Sn5S7Se3 (Cm)

The starting structure is that of SnS2 (P-3m1), with 3/10 of the S replaced by Se in one ordered arrangement.

How was it computed?
VASP relaxed the cell in PBE+D3(BJ), with PBE PAW potentials (S, Se, Sn_d), a 450 eV cutoff, Gaussian smearing of 0.02 eV. A copy was also relaxed with the machine-learned potential PET-OMAD-S+D3(BJ).

Computing times, on virtual CPUs of a shared server
Method | k-points | One run
PBE+D3(BJ) (VASP) | 7×4×7 | 5.8 min on 4 CPUs
PET-OMAD-S+D3(BJ) | n/a | under 1 s on 1 CPU
One run is the wall time to compute the 15-atom cell from scratch, at fixed geometry with those k-points, plus any analysis of its bands, orbitals and charges, which differs between methods.

The formation energy's elemental references include the S8 molecule.

Where are the atoms?
The crystal is monoclinic (Cm). Its primitive cell in POSCAR format:
Sn5S7Se3
1.0
0 3.7205 0
-0.0185 0 5.8862
16.092 -1.8603 -0.0446
S Se Sn
7 3 5
Direct
0.9329 0.7455 0.8658
0.4666 0.2469 0.9332
0.3342 0.7478 0.6685
0.8686 0.2468 0.7372
0.7348 0.7497 0.4696
0.5318 0.7487 0.0636
0.0643 0.2503 0.1286
0.2685 0.2736 0.537
0.1319 0.7269 0.2638
0.6664 0.2723 0.3327
0.9988 0.9957 0.9977
0.4007 0.9975 0.8015
0.802 0.9985 0.6039
0.2008 0.9959 0.4017
0.5977 0.004 0.1953

What does the calculation predict?
Method | Band gap (eV) | Formation energy (eV/atom) | Volume per atom (Å³) | Bulk modulus (GPa)
PBE+D3(BJ) | 0.70 | −0.476 | 23.49 | n/a
PET-OMAD-S+D3(BJ) | n/a | −0.522 | 21.80 | 43

In PBE+D3(BJ) the gap is indirect; the valence edge is mainly Se p; the conduction edge is mainly Sn s and S p.

What has been measured?
The measured band gap is 1.65 eV at 300 K (Kudrynskyi et al., 2020; on samples of about this composition whose sites are disordered), while PBE+D3(BJ) gives 0.70 eV.

What is known of its stability?
At 0 K, PET-OMAD-S+D3(BJ) finds no imaginary vibration in a supercell of 60 atoms.